Relaxed structures: InPS4

In InPS4, every In atom was replaced by Sc or Bi. Each began in the structure of InPS4, and the atoms and the lattice relaxed within its symmetry.

BiPS4 (I-4), held on the lattice of InPS4, relaxed in LDA:
{"group": "I-4", "cell": {"a": 5.516, "c": 8.909}, "sites": [["Bi", "2a", 0, 0, 0], ["P", "2d", 0, 0.5, 0.75], ["S", "8g", 0.1548, 0.7734, 0.6299]]}
